Relaxed structures: Sc4SeS3

In Sc4SeS3, one Sc atom in 16 (next to 6 S) was replaced by Ti or Hf. All runs used one cell of 32 atoms, in which the atoms and the lattice relaxed.

Sc4SeS3 (Pm-3m), relaxed in mBEEF (VASP):
{"group": "Pm-3m", "cell": {"a": 5.291}, "sites": [["S", "3d", 0, 0, 0.5], ["Sc", "1a", 0, 0, 0], ["Sc", "3c", 0, 0.5, 0.5], ["Se", "1b", 0.5, 0.5, 0.5]]}

Ti substituting for Sc (next to 6 S) in Sc4SeS3 (Pm-3m), 1 in 16, relaxed in r2SCAN (VASP):
{"group": "Im-3m", "cell": {"a": 10.544}, "sites": [["S", "12d", 0, 0.25, 0.5], ["S", "12e", 0, 0, 0.2473], ["Sc", "6b", 0, 0, 0.5], ["Sc", "24h", 0, 0.2468, 0.2468], ["Se", "8c", 0.25, 0.25, 0.25], ["Ti", "2a", 0, 0, 0]]}

Ti substituting for Sc (next to 6 S) in Sc4SeS3 (Pm-3m), 1 in 16, relaxed in PBEsol (VASP):
{"group": "Im-3m", "cell": {"a": 10.41}, "sites": [["S", "12d", 0, 0.25, 0.5], ["S", "12e", 0, 0, 0.2465], ["Sc", "6b", 0, 0, 0.5], ["Sc", "24h", 0, 0.2474, 0.2474], ["Se", "8c", 0.25, 0.25, 0.25], ["Ti", "2a", 0, 0, 0]]}

Ti substituting for Sc (next to 6 S) in Sc4SeS3 (Pm-3m), 1 in 16, relaxed in mBEEF (VASP):
{"group": "Im-3m", "cell": {"a": 10.573}, "sites": [["S", "12d", 0, 0.25, 0.5], ["S", "12e", 0, 0, 0.2477], ["Sc", "6b", 0, 0, 0.5], ["Sc", "24h", 0, 0.2453, 0.2453], ["Se", "8c", 0.25, 0.25, 0.25], ["Ti", "2a", 0, 0, 0]]}

Hf substituting for Sc (next to 6 S) in Sc4SeS3 (Pm-3m), 1 in 16, relaxed in r2SCAN (VASP):
{"group": "Im-3m", "cell": {"a": 10.557}, "sites": [["Hf", "2a", 0, 0, 0], ["S", "12d", 0, 0.25, 0.5], ["S", "12e", 0, 0, 0.249], ["Sc", "6b", 0, 0, 0.5], ["Sc", "24h", 0, 0.2467, 0.2467], ["Se", "8c", 0.25, 0.25, 0.25]]}

Hf substituting for Sc (next to 6 S) in Sc4SeS3 (Pm-3m), 1 in 16, relaxed in PBEsol (VASP):
{"group": "Im-3m", "cell": {"a": 10.428}, "sites": [["Hf", "2a", 0, 0, 0], ["S", "12d", 0, 0.25, 0.5], ["S", "12e", 0, 0, 0.2495], ["Sc", "6b", 0, 0, 0.5], ["Sc", "24h", 0, 0.2473, 0.2473], ["Se", "8c", 0.25, 0.25, 0.25]]}

Hf substituting for Sc (next to 6 S) in Sc4SeS3 (Pm-3m), 1 in 16, relaxed in mBEEF (VASP):
{"group": "Im-3m", "cell": {"a": 10.579}, "sites": [["Hf", "2a", 0, 0, 0], ["S", "12d", 0, 0.25, 0.5], ["S", "12e", 0, 0, 0.2487], ["Sc", "6b", 0, 0, 0.5], ["Sc", "24h", 0, 0.245, 0.245], ["Se", "8c", 0.25, 0.25, 0.25]]}
